Crystal record: InAl3N2As2 (R3m)

InAl3N2As2 was built from InAl3P2As2 (R3m; itself made from AlAs by substitution) by replacing P by N.

How was it computed?
Structure relaxed by r2SCAN in the program VASP. Relaxed separately: PBEsol (VASP) and the machine-learned potential MACE-MPA-0.

Computing times, on virtual CPUs of a shared Intel Xeon server
Method | k-points | One run
r2SCAN (VASP) | 10×10×10 | 5.5 min on 2 CPUs
PBEsol (VASP) | 10×10×10 | 4.8 min on 1 CPU
HSE06 (VASP) | 10×10×10 | 68 min on 16 CPUs
MACE-MPA-0 | n/a | under 1 s on 1 CPU
One run is the wall time to compute the 8-atom cell from scratch, at fixed geometry with those k-points, plus any analysis of its bands, orbitals and charges, which differs between methods. HSE06 (VASP) takes its exact exchange from every second k-point along each axis.

The density of states is a broadened average over interpolated bands, and can be 20% or more from the value at the Fermi level itself.

Where are the atoms?
The crystal is trigonal (R3m). Its primitive cell in JSON:
{"lattice_angstrom": [[-3.6565, 0.0, 0.0], [1.8283, -3.1667, 0.0], [1.8283, 1.0556, 12.0506]], "species": ["Al", "Al", "Al", "N", "N", "As", "As", "In"], "fractional": [[0.0117, 0.0059, 0.0176], [0.4869, 0.2435, 0.7304], [0.0217, 0.5109, 0.5326], [0.1259, 0.563, 0.6889], [0.1149, 0.0575, 0.1724], [0.6207, 0.3103, 0.931], [0.6311, 0.8156, 0.4467], [0.487, 0.7435, 0.2306]]}

What is known of its stability?
At 0 K, MACE-MPA-0 finds no imaginary vibration in a supercell of 32 atoms.

What does the calculation predict?
Method | Formation energy (eV/atom) | Volume per atom (Å³) | Bulk modulus (GPa) | Density of states at E_F (states/eV per atom)
r2SCAN | −0.515 | 17.44 | n/a | 0.08
PBEsol | −0.376 | 17.40 | n/a | 0.11
MACE-MPA-0 | −0.447 | 17.56 | 92 | n/a

It has no band gap in r2SCAN, and the states at the Fermi level are mainly As p. It has none in HSE06 either. GAM in the program VASP disagrees on the formation energy, giving 0.254 eV/atom. Local-orbital vdW-DF2 in the program SIESTA disagrees on the volume per atom, giving 19.52 Å³.